Orthorhombic FeCuB from first principles

The starting structure is that of IrPdB (Fdd2), with Ir replaced by Fe, and Pd replaced by Cu.

VASP relaxed the atoms and the lattice in PBE, with PBE PAW potentials (B, Fe_pv, Cu), a 520 eV cutoff, Gaussian smearing of 0.1 eV and 6×6×6 k-points along the computed cell's own vectors. The spins are collinear and spin–orbit coupling is left out, so no moment has an orbital part. An atom's moment is the part within a sphere round it, so the atoms' moments needn't add up to the cell's. In a test, such moments on V to Ni lay typically 0.2 to 0.4 μB from measured ordered moments. In a test, a search of spin orders like the one below ended with antiparallel spins for three in four known antiferromagnets, and with parallel ones for seven in eight ferromagnets.

Computing times, on virtual CPUs of a shared Intel Xeon server
Method | k-points | Work | Runs | Total CPU time
PBE (VASP) | 6×6×6 | 1 cell of 12 atoms, relaxed | 5 | 4.9 h
A total includes any relaxation, mostly from another method's geometry, and further runs for band edges, spin states, other properties or references, whose cells and meshes can differ.

The PBE formation energy is against the pure elements, each relaxed by the same method, and has no fitted corrections. In a test on known compounds, such values lay typically 0.05 eV per atom from measured enthalpies, and over 0.18 in one case of ten. It doesn't show whether the crystal is stable against other compounds.

The crystal is orthorhombic (Fdd2). Its 12-atom cell in fractional coordinates:
a, b, c = 5.639, 5.137, 6.231 Å; α, β, γ = 58.54°, 50.98°, 70.48°
B 0.9827 0.5656 0.0553
B 0.8536 0.1947 0.6844
B 0.5656 0.9827 0.3964
B 0.1947 0.8536 0.2673
Fe 0.6399 0.8598 0.0949
Fe 0.8447 0.1551 0.3902
Fe 0.1551 0.8447 0.6101
Fe 0.8598 0.6399 0.4053
Cu 0.7921 0.3822 0.9467
Cu 0.3033 0.371 0.4579
Cu 0.371 0.3033 0.8678
Cu 0.3822 0.7921 0.879

Spin moments in μB, in the same order of atoms:
PBE: −0.06 −0.06 −0.06 −0.06 0.68 0.68 0.68 0.68 0.00 0.00 0.00 0.00

Property | Method and value
Net spin moment of the 12-atom cell | PBE gives 2.47 μB
Formation energy | PBE gives −0.008 eV/atom
Volume | PBE gives 9.97 Å³ per atom

In PBE the state given has parallel spins, and no gap or one of under 0.1 eV. Its spins started with sizes of 3 μB on Fe. The crystal was first relaxed from a start with parallel spins, and two other patterns of signs were then tried at that geometry. The first state is the one given. The nearest other had antiparallel spins that cancel, and lay within 1 meV per atom of Fe of it, above or below. So small a difference leaves the true order open. The relaxation kept the symmetry of the atoms and their starting spins. Any distortions of under 0.02 Å were then averaged out.